Relaxed structures: Zr2CuAs4

In Zr2CuAs4, every Zr atom was replaced by Ti, Hf or Ta. Each began in the structure of Zr2CuAs4, and the atoms and the lattice relaxed within its symmetry.

Zr2CuAs4 (P-4m2), relaxed in LDA (SIESTA):
{"group": "P-4m2", "cell": {"a": 3.758, "c": 8.864}, "sites": [["As", "1c", 0.5, 0.5, 0.5], ["As", "1d", 0, 0, 0.5], ["As", "2g", 0, 0.5, 0.8391], ["Cu", "1a", 0, 0, 0], ["Zr", "2g", 0, 0.5, 0.2628]]}

Ti2CuAs4 (P-4m2), relaxed in PBEsol (our DFT code):
{"group": "P-4m2", "cell": {"a": 3.647, "c": 8.631}, "sites": [["As", "1c", 0.5, 0.5, 0.5], ["As", "1d", 0, 0, 0.5], ["As", "2g", 0, 0.5, 0.8292], ["Cu", "1a", 0, 0, 0], ["Ti", "2g", 0, 0.5, 0.2717]]}

Ti2CuAs4 (P-4m2), relaxed in LDA (SIESTA):
{"group": "P-4m2", "cell": {"a": 3.646, "c": 8.582}, "sites": [["As", "1c", 0.5, 0.5, 0.5], ["As", "1d", 0, 0, 0.5], ["As", "2g", 0, 0.5, 0.8288], ["Cu", "1a", 0, 0, 0], ["Ti", "2g", 0, 0.5, 0.271]]}

Hf2CuAs4 (P-4m2), relaxed in LDA (SIESTA):
{"group": "P-4m2", "cell": {"a": 3.738, "c": 8.77}, "sites": [["As", "1c", 0.5, 0.5, 0.5], ["As", "1d", 0, 0, 0.5], ["As", "2g", 0, 0.5, 0.8359], ["Cu", "1a", 0, 0, 0], ["Hf", "2g", 0, 0.5, 0.2643]]}

Ta2CuAs4 (P-4m2), relaxed in PBEsol (our DFT code):
{"group": "P-4m2", "cell": {"a": 3.662, "c": 8.869}, "sites": [["As", "1c", 0.5, 0.5, 0.5], ["As", "1d", 0, 0, 0.5], ["As", "2g", 0, 0.5, 0.8292], ["Cu", "1a", 0, 0, 0], ["Ta", "2g", 0, 0.5, 0.2805]]}

Ta2CuAs4 (P-4m2), relaxed in LDA (SIESTA):
{"group": "P-4m2", "cell": {"a": 3.667, "c": 8.783}, "sites": [["As", "1c", 0.5, 0.5, 0.5], ["As", "1d", 0, 0, 0.5], ["As", "2g", 0, 0.5, 0.8292], ["Cu", "1a", 0, 0, 0], ["Ta", "2g", 0, 0.5, 0.2801]]}

Ta2CuAs4 (P-4m2), held on the lattice of Zr2CuAs4, relaxed in r2SCAN (our DFT code):
{"group": "P-4m2", "cell": {"a": 3.765, "c": 9.149}, "sites": [["As", "1c", 0.5, 0.5, 0.5], ["As", "1d", 0, 0, 0.5], ["As", "2g", 0, 0.5, 0.8268], ["Cu", "1a", 0, 0, 0], ["Ta", "2g", 0, 0.5, 0.2886]]}

Ta2CuAs4 (P-4m2), held on the lattice of Zr2CuAs4, relaxed in PBEsol (our DFT code):
{"group": "P-4m2", "cell": {"a": 3.754, "c": 8.924}, "sites": [["As", "1c", 0.5, 0.5, 0.5], ["As", "1d", 0, 0, 0.5], ["As", "2g", 0, 0.5, 0.828], ["Cu", "1a", 0, 0, 0], ["Ta", "2g", 0, 0.5, 0.2829]]}

Ta2CuAs4 (P-4m2), held on the lattice of Zr2CuAs4, relaxed in LDA (SIESTA):
{"group": "P-4m2", "cell": {"a": 3.758, "c": 8.863}, "sites": [["As", "1c", 0.5, 0.5, 0.5], ["As", "1d", 0, 0, 0.5], ["As", "2g", 0, 0.5, 0.8281], ["Cu", "1a", 0, 0, 0], ["Ta", "2g", 0, 0.5, 0.2828]]}
